Relaxed structures: BaAuNiF6

In BaAuNiF6, a fraction x of the Ni atoms was replaced by Fe. Every composition used one cell of 18 atoms with 2 of these sites, and the atoms and the lattice relaxed.

BaAuNiF6 (C2), spin-polarized, relaxed in HSE06 (VASP) (doubtful: two programs disagree under PBEsol):
{"group": "C2", "cell": {"a": 5.96, "b": 9.514, "c": 5.476, "beta": 93.02}, "sites": [["Au", "2a", 0, 0.001, 0], ["Ba", "2b", 0, 0.3291, 0.5], ["F", "4c", 0.128, 0.5275, 0.2362], ["F", "4c", 0.1349, 0.8266, 0.2033], ["F", "4c", 0.1988, 0.1608, 0.1779], ["Ni", "2a", 0, 0.6626, 0]]}

BaAuNiF6 (C2), spin-polarized, relaxed in r2SCAN (VASP) (doubtful: two programs disagree under PBEsol):
{"group": "C2", "cell": {"a": 5.926, "b": 9.501, "c": 5.42, "beta": 93.03}, "sites": [["Au", "2a", 0, 0.0013, 0], ["Ba", "2b", 0, 0.3259, 0.5], ["F", "4c", 0.1281, 0.5284, 0.2384], ["F", "4c", 0.1316, 0.8249, 0.2065], ["F", "4c", 0.2022, 0.1629, 0.1758], ["Ni", "2a", 0, 0.6627, 0]]}

BaAuFeF6 (C2), spin-polarized, relaxed in HSE06 (VASP) (doubtful: two programs disagree under PBEsol):
{"group": "C2", "cell": {"a": 5.926, "b": 10.253, "c": 5.252, "beta": 91.18}, "sites": [["Au", "2a", 0, 0.9985, 0], ["Ba", "2b", 0, 0.3318, 0.5], ["F", "4c", 0.1137, 0.5328, 0.2242], ["F", "4c", 0.1308, 0.8027, 0.22], ["F", "4c", 0.2185, 0.1769, 0.1872], ["Fe", "2a", 0, 0.6674, 0]]}

BaAuFeF6 (C2), spin-polarized, relaxed in PBEsol (VASP) (doubtful: two programs disagree under PBEsol):
{"group": "C2", "cell": {"a": 5.928, "b": 10.012, "c": 5.186, "beta": 92.85}, "sites": [["Au", "2a", 0, 0.9985, 0], ["Ba", "2b", 0, 0.3251, 0.5], ["F", "4c", 0.1107, 0.5316, 0.24], ["F", "4c", 0.1219, 0.8089, 0.2277], ["F", "4c", 0.2094, 0.1767, 0.1692], ["Fe", "2a", 0, 0.6643, 0]]}

BaAuFeF6 (C2), spin-polarized, relaxed in r2SCAN (VASP) (doubtful: two programs disagree under PBEsol):
{"group": "C2", "cell": {"a": 5.912, "b": 10.22, "c": 5.144, "beta": 92.6}, "sites": [["Au", "2a", 0, 0.9956, 0], ["Ba", "2b", 0, 0.3264, 0.5], ["F", "4c", 0.1085, 0.534, 0.2384], ["F", "4c", 0.1145, 0.8048, 0.233], ["F", "4c", 0.2083, 0.1786, 0.1641], ["Fe", "2a", 0, 0.6655, 0]]}
